Relaxed structures: InGaP2

In InGaP2, one Ga atom in 8 was replaced by Fe, Zn or Hg. All runs used one cell of 32 atoms, in which the atoms and the lattice relaxed.

InGaP2 (Pmn21), relaxed in r2SCAN:
{"group": "Pmn2_1", "cell": {"a": 4.003, "b": 8.049, "c": 5.677}, "sites": [["Ga", "2a", 0, 0.3836, 0.9974], ["In", "2a", 0, 0.8657, 0], ["P", "2a", 0, 0.1379, 0.7715], ["P", "2a", 0, 0.6109, 0.7311]]}

Fe substituting for Ga in InGaP2 (Pmn21), 1 in 8, spin-polarized, relaxed in r2SCAN:
32
Lattice="-8.0118 0.0012 -5.6697 8.0118 0.0012 -5.6697 0 -8.038 -5.668" pbc="T T T"
P 0 -4.901 -12.87
Ga 0 -3.077 -11.355
In -4.01 -6.959 -11.336
In 0 -6.953 -11.346
In 4.01 -6.959 -11.336
P -1.995 -3.125 -10.027
P 1.995 -3.125 -10.027
P -6.013 -6.928 -9.797
P -2.003 -6.932 -9.805
P 2.003 -6.932 -9.805
P 6.013 -6.928 -9.797
Ga -1.999 -4.956 -8.518
Ga 1.999 -4.956 -8.518
Ga -6.003 -4.948 -8.519
Ga 6.003 -4.948 -8.519
In -1.995 -1.079 -8.497
In 1.995 -1.079 -8.497
P -4.002 -4.91 -7.191
P 0 -4.877 -7.188
P 4.002 -4.91 -7.191
P -4.006 -1.109 -6.967
P 4.006 -1.109 -6.967
P 0 -1.14 -6.931
In 0 -6.942 -5.674
Ga -4.013 -3.082 -5.677
Fe 0 -3.084 -5.659
Ga 4.013 -3.082 -5.677
P -2 -3.134 -4.38
P 2 -3.134 -4.38
In -2.005 -1.088 -2.843
In 2.005 -1.088 -2.843
P 0 -1.104 -1.303

Fe substituting for Ga in InGaP2 (Pmn21), 1 in 8, spin-polarized, relaxed in PBEsol:
32
Lattice="-7.9589 0.0025 -5.6358 7.9589 0.0025 -5.6358 0 -7.99 -5.6323" pbc="T T T"
P 0 -4.871 -12.792
In -3.983 -6.914 -11.268
In 0 -6.929 -11.294
In 3.983 -6.914 -11.268
Ga 0 -3.056 -11.28
P -1.985 -3.103 -9.961
P 1.985 -3.103 -9.961
P -5.979 -6.887 -9.736
P -1.982 -6.893 -9.741
P 1.982 -6.893 -9.741
P 5.979 -6.887 -9.736
Ga -5.969 -4.904 -8.475
Ga -1.974 -4.921 -8.451
Ga 1.974 -4.921 -8.451
Ga 5.969 -4.904 -8.475
In -1.964 -1.071 -8.438
In 1.964 -1.071 -8.438
P -3.976 -4.875 -7.148
P 3.976 -4.875 -7.148
P 0 -4.791 -7.104
P -3.978 -1.1 -6.929
P 3.978 -1.1 -6.929
P 0 -1.189 -6.846
In 0 -6.884 -5.655
Ga -3.968 -3.06 -5.63
Fe 0 -3.066 -5.624
Ga 3.968 -3.06 -5.63
P -1.928 -3.118 -4.394
P 1.928 -3.118 -4.394
In -1.988 -1.097 -2.843
In 1.988 -1.097 -2.843
P 0 -1.095 -1.298

Zn substituting for Ga in InGaP2 (Pmn21), 1 in 8, relaxed in r2SCAN:
32
Lattice="-7.9944 0.0013 -5.6735 7.9944 0.0013 -5.6735 0 -8.0413 -5.6716" pbc="T T T"
P 0 -4.897 -12.881
In 0 -6.965 -11.378
Ga 0 -3.079 -11.359
In -4.001 -6.963 -11.349
In 4.001 -6.963 -11.349
P -1.99 -3.126 -10.029
P 1.99 -3.126 -10.029
P -5.999 -6.925 -9.806
P -1.995 -6.938 -9.813
P 1.995 -6.938 -9.813
P 5.999 -6.925 -9.806
Ga -1.976 -4.963 -8.517
Ga 1.976 -4.963 -8.517
Ga -5.98 -4.936 -8.528
Ga 5.98 -4.936 -8.528
In -1.976 -1.07 -8.502
In 1.976 -1.07 -8.502
P -3.985 -4.913 -7.191
P 0 -4.9 -7.198
P 3.985 -4.913 -7.191
P -3.993 -1.112 -6.966
P 0 -1.118 -6.955
P 3.993 -1.112 -6.966
In 0 -6.942 -5.695
Ga -3.991 -3.086 -5.662
Zn 0 -3.091 -5.665
Ga 3.991 -3.086 -5.662
P -2.002 -3.132 -4.367
P 2.002 -3.132 -4.367
In -2.006 -1.097 -2.853
In 2.006 -1.097 -2.853
P 0 -1.108 -1.303

Zn substituting for Ga in InGaP2 (Pmn21), 1 in 8, relaxed in PBEsol:
32
Lattice="-7.9625 0.0011 -5.6521 7.9625 0.0011 -5.6521 0 -8.0053 -5.6506" pbc="T T T"
P 0 -4.878 -12.833
In -3.985 -6.932 -11.307
In 0 -6.936 -11.338
In 3.985 -6.932 -11.307
Ga 0 -3.066 -11.313
P -1.984 -3.111 -9.99
P 1.984 -3.111 -9.99
P -5.977 -6.896 -9.771
P -1.986 -6.91 -9.778
P 1.986 -6.91 -9.778
P 5.977 -6.896 -9.771
Ga -5.956 -4.913 -8.494
Ga -1.968 -4.942 -8.482
Ga 1.968 -4.942 -8.482
Ga 5.956 -4.913 -8.494
In -1.967 -1.065 -8.471
In 1.967 -1.065 -8.471
P -3.969 -4.891 -7.164
P 0 -4.87 -7.164
P 3.969 -4.891 -7.164
P -3.976 -1.105 -6.943
P 0 -1.121 -6.924
P 3.976 -1.105 -6.943
In 0 -6.911 -5.677
Ga -3.974 -3.071 -5.638
Zn 0 -3.079 -5.64
Ga 3.974 -3.071 -5.638
P -1.986 -3.116 -4.356
P 1.986 -3.116 -4.356
In -1.999 -1.094 -2.844
In 1.999 -1.094 -2.844
P 0 -1.101 -1.301

Hg substituting for Ga in InGaP2 (Pmn21), 1 in 8, relaxed in r2SCAN:
32
Lattice="-8.0494 0.0016 -5.6957 8.0494 0.0016 -5.6957 0 -8.0726 -5.6935" pbc="T T T"
P 0 -4.9 -12.942
In -4.03 -6.995 -11.392
In 0 -6.956 -11.417
In 4.03 -6.995 -11.392
Ga 0 -3.091 -11.406
P -1.986 -3.139 -10.071
P 1.986 -3.139 -10.071
P -2.015 -6.974 -9.869
P 2.015 -6.974 -9.869
P -6.035 -6.941 -9.858
P 6.035 -6.941 -9.858
Ga -2.006 -4.996 -8.574
Ga 2.006 -4.996 -8.574
In -2.013 -1.063 -8.558
In 2.013 -1.063 -8.558
Ga -6.004 -4.973 -8.539
Ga 6.004 -4.973 -8.539
P 0 -5.026 -7.303
P -4.001 -4.942 -7.209
P 4.001 -4.942 -7.209
P 0 -1.013 -7.068
P -4.008 -1.116 -6.985
P 4.008 -1.116 -6.985
In 0 -6.996 -5.705
Ga -4.058 -3.101 -5.689
Ga 4.058 -3.101 -5.689
Hg 0 -3.106 -5.649
P -2.136 -3.137 -4.308
P 2.136 -3.137 -4.308
In -2.034 -1.076 -2.834
In 2.034 -1.076 -2.834
P 0 -1.124 -1.314

Hg substituting for Ga in InGaP2 (Pmn21), 1 in 8, relaxed in PBEsol:
32
Lattice="-8.0134 0.0019 -5.675 8.0134 0.0019 -5.675 0 -8.0377 -5.6723" pbc="T T T"
P 0 -4.88 -12.893
In -4.012 -6.964 -11.351
In 4.012 -6.964 -11.351
In 0 -6.927 -11.378
Ga 0 -3.077 -11.361
P -1.979 -3.123 -10.031
P 1.979 -3.123 -10.031
P -6.009 -6.911 -9.823
P -2.005 -6.946 -9.834
P 2.005 -6.946 -9.834
P 6.009 -6.911 -9.823
Ga -1.997 -4.975 -8.54
Ga 1.997 -4.975 -8.54
Ga -5.978 -4.95 -8.505
Ga 5.978 -4.95 -8.505
In -2.002 -1.056 -8.529
In 2.002 -1.056 -8.529
P 0 -4.998 -7.269
P -3.983 -4.921 -7.182
P 3.983 -4.921 -7.182
P -3.988 -1.109 -6.961
P 3.988 -1.109 -6.961
P 0 -1.017 -7.036
In 0 -6.966 -5.688
Ga -4.037 -3.087 -5.666
Ga 4.037 -3.087 -5.666
Hg 0 -3.092 -5.634
P -2.114 -3.123 -4.297
P 2.114 -3.123 -4.297
In -2.026 -1.073 -2.825
In 2.026 -1.073 -2.825
P 0 -1.118 -1.311
